Relaxed structures: ScPt5P

In ScPt5P, every P atom was replaced by As or Sb. Each began in the structure of ScPt5P, and the atoms and the lattice relaxed within its symmetry.

ScPt5P (P4/mmm), relaxed in PBEsol (our DFT code):
{"group": "P4/mmm", "cell": {"a": 3.945, "c": 6.871}, "sites": [["P", "1d", 0.5, 0.5, 0.5], ["Pt", "1c", 0.5, 0.5, 0], ["Pt", "4i", 0, 0.5, 0.2918], ["Sc", "1a", 0, 0, 0]]}

ScPt5P (P4/mmm), relaxed in rMS-RPBEl (VASP):
{"group": "P4/mmm", "cell": {"a": 3.949, "c": 6.902}, "sites": [["P", "1d", 0.5, 0.5, 0.5], ["Pt", "1c", 0.5, 0.5, 0], ["Pt", "4i", 0, 0.5, 0.2931], ["Sc", "1a", 0, 0, 0]]}

ScPt5P (P4/mmm), relaxed in HSE06 (our DFT code):
{"group": "P4/mmm", "cell": {"a": 3.954, "c": 6.897}, "sites": [["P", "1d", 0.5, 0.5, 0.5], ["Pt", "1c", 0.5, 0.5, 0], ["Pt", "4i", 0, 0.5, 0.2927], ["Sc", "1a", 0, 0, 0]]}

ScPt5P (P4/mmm), relaxed in HISS (our DFT code):
{"group": "P4/mmm", "cell": {"a": 3.941, "c": 6.881}, "sites": [["P", "1d", 0.5, 0.5, 0.5], ["Pt", "1c", 0.5, 0.5, 0], ["Pt", "4i", 0, 0.5, 0.2932], ["Sc", "1a", 0, 0, 0]]}

ScPt5As (P4/mmm), relaxed in rMS-RPBEl (VASP):
{"group": "P4/mmm", "cell": {"a": 3.999, "c": 7.025}, "sites": [["As", "1d", 0.5, 0.5, 0.5], ["Pt", "1c", 0.5, 0.5, 0], ["Pt", "4i", 0, 0.5, 0.2817], ["Sc", "1a", 0, 0, 0]]}

ScPt5As (P4/mmm), relaxed in HISS (our DFT code):
{"group": "P4/mmm", "cell": {"a": 3.995, "c": 6.98}, "sites": [["As", "1d", 0.5, 0.5, 0.5], ["Pt", "1c", 0.5, 0.5, 0], ["Pt", "4i", 0, 0.5, 0.2831], ["Sc", "1a", 0, 0, 0]]}

ScPt5Sb (P4/mmm), relaxed in PBEsol (our DFT code):
{"group": "P4/mmm", "cell": {"a": 3.992, "c": 7.466}, "sites": [["Pt", "1c", 0.5, 0.5, 0], ["Pt", "4i", 0, 0.5, 0.2609], ["Sb", "1d", 0.5, 0.5, 0.5], ["Sc", "1a", 0, 0, 0]]}

ScPt5Sb (P4/mmm), relaxed in rMS-RPBEl (VASP):
{"group": "P4/mmm", "cell": {"a": 4.002, "c": 7.489}, "sites": [["Pt", "1c", 0.5, 0.5, 0], ["Pt", "4i", 0, 0.5, 0.2621], ["Sb", "1d", 0.5, 0.5, 0.5], ["Sc", "1a", 0, 0, 0]]}

ScPt5Sb (P4/mmm), relaxed in HSE06 (our DFT code):
{"group": "P4/mmm", "cell": {"a": 4.029, "c": 7.396}, "sites": [["Pt", "1c", 0.5, 0.5, 0], ["Pt", "4i", 0, 0.5, 0.2638], ["Sb", "1d", 0.5, 0.5, 0.5], ["Sc", "1a", 0, 0, 0]]}

ScPt5Sb (P4/mmm), relaxed in HISS (our DFT code):
{"group": "P4/mmm", "cell": {"a": 4.025, "c": 7.344}, "sites": [["Pt", "1c", 0.5, 0.5, 0], ["Pt", "4i", 0, 0.5, 0.2651], ["Sb", "1d", 0.5, 0.5, 0.5], ["Sc", "1a", 0, 0, 0]]}

ScPt5As (P4/mmm), held on the lattice of ScPt5P, relaxed in r2SCAN (our DFT code):
{"group": "P4/mmm", "cell": {"a": 3.964, "c": 6.922}, "sites": [["As", "1d", 0.5, 0.5, 0.5], ["Pt", "1c", 0.5, 0.5, 0], ["Pt", "4i", 0, 0.5, 0.2814], ["Sc", "1a", 0, 0, 0]]}

ScPt5As (P4/mmm), held on the lattice of ScPt5P, relaxed in PBEsol (our DFT code):
{"group": "P4/mmm", "cell": {"a": 3.945, "c": 6.871}, "sites": [["As", "1d", 0.5, 0.5, 0.5], ["Pt", "1c", 0.5, 0.5, 0], ["Pt", "4i", 0, 0.5, 0.2813], ["Sc", "1a", 0, 0, 0]]}

ScPt5As (P4/mmm), held on the lattice of ScPt5P, relaxed in rMS-RPBEl (VASP):
{"group": "P4/mmm", "cell": {"a": 3.949, "c": 6.903}, "sites": [["As", "1d", 0.5, 0.5, 0.5], ["Pt", "1c", 0.5, 0.5, 0], ["Pt", "4i", 0, 0.5, 0.2824], ["Sc", "1a", 0, 0, 0]]}

ScPt5As (P4/mmm), held on the lattice of ScPt5P, relaxed in HSE06 (our DFT code):
{"group": "P4/mmm", "cell": {"a": 3.953, "c": 6.899}, "sites": [["As", "1d", 0.5, 0.5, 0.5], ["Pt", "1c", 0.5, 0.5, 0], ["Pt", "4i", 0, 0.5, 0.2829], ["Sc", "1a", 0, 0, 0]]}

ScPt5As (P4/mmm), held on the lattice of ScPt5P, relaxed in HISS (our DFT code):
{"group": "P4/mmm", "cell": {"a": 3.941, "c": 6.881}, "sites": [["As", "1d", 0.5, 0.5, 0.5], ["Pt", "1c", 0.5, 0.5, 0], ["Pt", "4i", 0, 0.5, 0.2836], ["Sc", "1a", 0, 0, 0]]}
